LiSi2Sb3 (Imm2)

LiSi2Sb3 was modelled from CuSi2P3 (Imm2) by replacing Cu by Li, then replacing P by Sb.

The geometry is from r2SCAN (our DFT code, 500 eV cutoff) under symmetry constraints. Values from PBEsol (our DFT code), the machine-learned potential SevenNet-l3i5 and the hybrid HISS (our DFT code) follow a separate relaxation.

Computing times, on virtual CPUs of a shared AMD EPYC server
Method | k-points | One run
r2SCAN (our DFT code) | 9×9×9 | 1.9 min on 1 CPU
PBEsol (our DFT code) | 9×9×9 | 66 s on 1 CPU
r2SCAN+SOC (our DFT code) | 9×9×9 | 2 min on 2 CPUs
r2SCAN-L (VASP) | 9×9×9 | not given
HISS (our DFT code) | 9×9×9 | 59 s on 12 CPUs
HSE06 (our DFT code) | 9×9×9 | 51 s on 12 CPUs
SevenNet-l3i5 | n/a | under 1 s on 1 CPU
One run is the wall time to compute the 6-atom cell from scratch, at fixed geometry with those k-points, plus any analysis of its bands, orbitals and charges, which differs between methods.

HISS is a doubly range-separated hybrid on PBE, with exact exchange only at middle range. The density of states is a broadened average over interpolated bands, and can be 20% or more from the value at the Fermi level itself.

The crystal is orthorhombic (Imm2). Its primitive cell in JSON:
{"lattice_angstrom": [[-0.0001, 4.1932, 0.0], [6.2418, 0.0002, 0.0], [3.1208, 2.0967, -6.403]], "species": ["Si", "Si", "Sb", "Sb", "Sb", "Li"], "fractional": [[0.6664, 0.6515, 0.6672], [0.3336, 0.3187, 0.3328], [0.5, 0.2637, 0.0], [0.8311, 0.5717, 0.3378], [0.1689, 0.9095, 0.6622], [0.0, 0.0061, 0.0]]}

At 0 K, r2SCAN finds no imaginary vibration at the zone centre, though PBEsol finds a vibration that is very soft or unstable.

Property | r2SCAN | PBEsol | SevenNet-l3i5 | HISS
Formation energy (eV/atom) | 0.005 | 0.068 | 0.014 | n/a
Volume per atom (Å³) | 27.93 | 27.42 | 27.79 | 27.29
Bulk modulus (GPa) | n/a | n/a | 39 | 46
Density of states at E_F (states/eV per atom) | 0.09 | 0.15 | n/a | n/a
Shear modulus (GPa) | n/a | n/a | 11 | 24
Debye temperature from elasticity (K) | n/a | n/a | 178 | 257
Highest phonon at Γ (cm⁻¹) | 387 | 384 | 412 | 406

It has no band gap in r2SCAN.